Relaxed structures: BeO

The amount of Ru in BeO was varied, by putting it in place of one Be atom in cells of 36, 16 and 8 atoms. In each cell the atoms and the lattice relaxed.

Ru substituting for Be in BeO (P63mc), 5.56% Ru, spin-polarized, relaxed in r2SCAN (VASP):
{"group": "R3m", "cell": {"a": 8.209, "c": 13.447}, "sites": [["Be", "3a", 0, 0, 0.1132], ["Be", "3a", 0, 0, 0.4452], ["Be", "9b", 0.1056, 0.5528, 0.6158], ["Be", "9b", 0.106, 0.553, 0.2708], ["Be", "9b", 0.1099, 0.5549, 0.946], ["Be", "18c", 0.0017, 0.3299, 0.1121], ["O", "3a", 0, 0, 0.3189], ["O", "3a", 0, 0, 0.6175], ["O", "3a", 0, 0, 0.9858], ["O", "9b", 0.0742, 0.5371, 0.4964], ["O", "9b", 0.1035, 0.5518, 0.1475], ["O", "9b", 0.1103, 0.5551, 0.8194], ["O", "18c", 0.0007, 0.3306, 0.6539], ["Ru", "3a", 0, 0, 0.7672]]}

Ru substituting for Be in BeO (P63mc), 5.56% Ru, spin-polarized, relaxed in PBEsol (VASP):
{"group": "R3m", "cell": {"a": 8.199, "c": 13.448}, "sites": [["Be", "3a", 0, 0, 0.1134], ["Be", "3a", 0, 0, 0.4453], ["Be", "9b", 0.105, 0.5525, 0.2712], ["Be", "9b", 0.1067, 0.5534, 0.6162], ["Be", "9b", 0.1101, 0.555, 0.9457], ["Be", "18c", 0.0011, 0.3306, 0.112], ["O", "3a", 0, 0, 0.319], ["O", "3a", 0, 0, 0.6173], ["O", "3a", 0, 0, 0.9865], ["O", "9b", 0.077, 0.5385, 0.4965], ["O", "9b", 0.1041, 0.552, 0.1477], ["O", "9b", 0.1103, 0.5551, 0.8196], ["O", "18c", 0.0007, 0.3309, 0.6539], ["Ru", "3a", 0, 0, 0.7648]]}

Ru substituting for Be in BeO (P63mc), 12.5% Ru, relaxed in r2SCAN (VASP):
16
Lattice="-2.7361 -0.2746 4.6821 2.7361 -0.2746 4.6821 -2.7361 4.7145 -0.2914" pbc="T T T"
O -1.288 3.631 1.41
Be -2.736 2.955 1.98
O 0 1.164 2.064
Be -1.43 0.542 2.369
O -2.736 3.277 3.522
O 0 2.951 3.913
O -1.392 0.574 4.071
O 1.392 0.574 4.071
Be -4.113 3.764 4.291
Be -1.359 3.764 4.291
Be 0 1.263 4.555
Ru -2.736 1.867 4.969
O -1.448 3.356 6.093
O 0 1.069 6.352
Be -2.736 2.572 7.011
Be -1.306 0.267 7.051

Ru substituting for Be in BeO (P63mc), 12.5% Ru, relaxed in PBEsol (VASP):
16
Lattice="-2.7332 -0.2718 4.6755 2.7332 -0.2718 4.6755 -2.7332 4.6857 -0.2898" pbc="T T T"
O -1.282 3.603 1.406
O 0 1.152 2.05
Be -2.733 2.937 1.967
Be -1.437 0.536 2.368
O -2.733 3.265 3.509
O 0 2.925 3.919
O -1.405 0.582 4.065
O 1.405 0.582 4.065
Be -4.105 3.734 4.299
Be -1.361 3.734 4.299
Be 0 1.275 4.555
Ru -2.733 1.868 4.963
O -1.452 3.331 6.081
O 0 1.059 6.335
Be -1.296 0.264 7.043
Be -2.733 2.555 7.003

Ru substituting for Be in BeO (P63mc), 25% Ru, relaxed in r2SCAN (VASP):
8
Lattice="2.7313 0 0 -1.3656 2.3654 0 0 0 9.8662" pbc="T T T"
Ru 0 1.577 0.179
O 0 1.577 2.281
Be 1.366 0.788 2.754
O 1.366 0.788 4.427
Be 0 1.577 4.942
O 0 1.577 6.605
Be 1.366 0.788 7.11
O 1.366 0.788 8.759

Ru substituting for Be in BeO (P63mc), 25% Ru, relaxed in PBEsol (VASP):
8
Lattice="2.7214 0 0 -1.3607 2.3568 0 0 0 9.8608" pbc="T T T"
Ru 0 1.571 0.187
O 0 1.571 2.275
Be 1.361 0.786 2.746
O 1.361 0.786 4.421
Be 0 1.571 4.938
O 0 1.571 6.602
Be 1.361 0.786 7.109
O 1.361 0.786 8.759

Ru substituting for Be in BeO (P63mc), 25% Ru, relaxed in LDA (Quantum ESPRESSO):
8
Lattice="2.6945 0 0 -1.3473 2.3335 0 0 0 9.7749" pbc="T T T"
Ru 0 1.556 0.187
O 0 1.556 2.257
Be 1.347 0.778 2.729
O 1.347 0.778 4.383
Be 0 1.556 4.897
O 0 1.556 6.542
Be 1.347 0.778 7.045
O 1.347 0.778 8.675
